Relaxed structures: PtNiTe2

A uniaxial stress strained PtNiTe2 along [1-100]. Positive strain is tensile. The atoms and the rest of the lattice relaxed, so that the only stress is the imposed one.

PtNiTe2 (P-3m1), -1.5% uniaxial strain along [1-100], relaxed in PBE (GPAW):
{"group": "C2/m", "cell": {"a": 7.102, "b": 4.203, "c": 5.437, "beta": 90.76}, "sites": [["Ni", "2c", 0, 0, 0.5], ["Pt", "2a", 0, 0, 0], ["Te", "4i", 0.1664, 0.5, 0.2666]]}

PtNiTe2 (P-3m1), -0.75% uniaxial strain along [1-100], relaxed in PBE (GPAW):
{"group": "C2/m", "cell": {"a": 7.156, "b": 4.183, "c": 5.429, "beta": 90.41}, "sites": [["Ni", "2c", 0, 0, 0.5], ["Pt", "2a", 0, 0, 0], ["Te", "4i", 0.1666, 0.5, 0.2666]]}

PtNiTe2 (P-3m1), +0.75% uniaxial strain along [1-100], relaxed in PBE (GPAW):
{"group": "C2/m", "cell": {"a": 7.264, "b": 4.142, "c": 5.414, "beta": 90.46}, "sites": [["Ni", "2c", 0, 0, 0.5], ["Pt", "2a", 0, 0, 0], ["Te", "4i", 0.1666, 0.5, 0.7336]]}

PtNiTe2 (P-3m1), +1.5% uniaxial strain along [1-100], relaxed in PBE (GPAW):
{"group": "C2/m", "cell": {"a": 7.319, "b": 4.121, "c": 5.41, "beta": 90.98}, "sites": [["Ni", "2c", 0, 0, 0.5], ["Pt", "2a", 0, 0, 0], ["Te", "4i", 0.1665, 0.5, 0.7337]]}

PtNiTe2 (P-3m1), +1.5% uniaxial strain along [1-100], other dimensions held, relaxed in PBE (GPAW):
{"group": "C2/m", "cell": {"a": 7.318, "b": 4.163, "c": 5.421, "beta": 90.0}, "sites": [["Ni", "2c", 0, 0, 0.5], ["Pt", "2a", 0, 0, 0], ["Te", "4i", 0.1665, 0.5, 0.7342]]}
